Crystal record: Pb3Si5 (R3m)

Pb3Si5 was modelled from Sn3Si5 (R3m; itself made from Si by substitution) by replacing Sn by Ge, then replacing Ge by Pb.

How was it computed?
Our DFT code relaxed the cell in PBE, with our DFT code's soft PAW datasets, plane waves to 420 eV, Gaussian smearing of 0.1 eV. A copy was also relaxed with the machine-learned potential PET-OMAD-S.

Computing times, on virtual CPUs of a shared Intel Xeon (Granite Rapids) server
Method | k-points | One run
PBE (our DFT code) | 11×11×11 | 2.7 min on 2 CPUs
r2SCAN (VASP) | 11×11×11 | not given
PET-OMAD-S | n/a | under 1 s on 1 CPU
One run is the wall time to compute the 8-atom cell from scratch, at fixed geometry with those k-points, plus any analysis of its bands, orbitals and charges, which differs between methods.

The density of states is a broadened average over interpolated bands, and can be 20% or more from the value at the Fermi level itself.

Where are the atoms?
Trigonal, R3m (No. 160, hexagonal axes), with a = 4.285 Å, c = 42.273 Å
Si 3a (0, 0, 0.6351), 3a (0, 0, 0.1833), 3a (0, 0, 0.4293), 3a (0, 0, 0.6909), 3a (0, 0, 0.3735)
Pb 3a (0, 0, 0.9450), 3a (0, 0, 0.8734), 3a (0, 0, 0.1195)

What does the calculation predict?
Property | Method and value
Formation energy (eV/atom) | PBE gives 0.377, PET-OMAD-S gives 0.368
Volume per atom (Å³) | PBE gives 28.01, PET-OMAD-S gives 26.83
Bulk modulus (GPa) | PET-OMAD-S gives 53
Density of states at E_F (states/eV per atom) | PBE gives 0.10

It has no band gap in PBE, and the states at the Fermi level are mainly Si p and Pb p.

What is known of its stability?
At 0 K, PET-OMAD-S finds no imaginary vibration in a supercell of 32 atoms. In PBE it is unstable against its elements.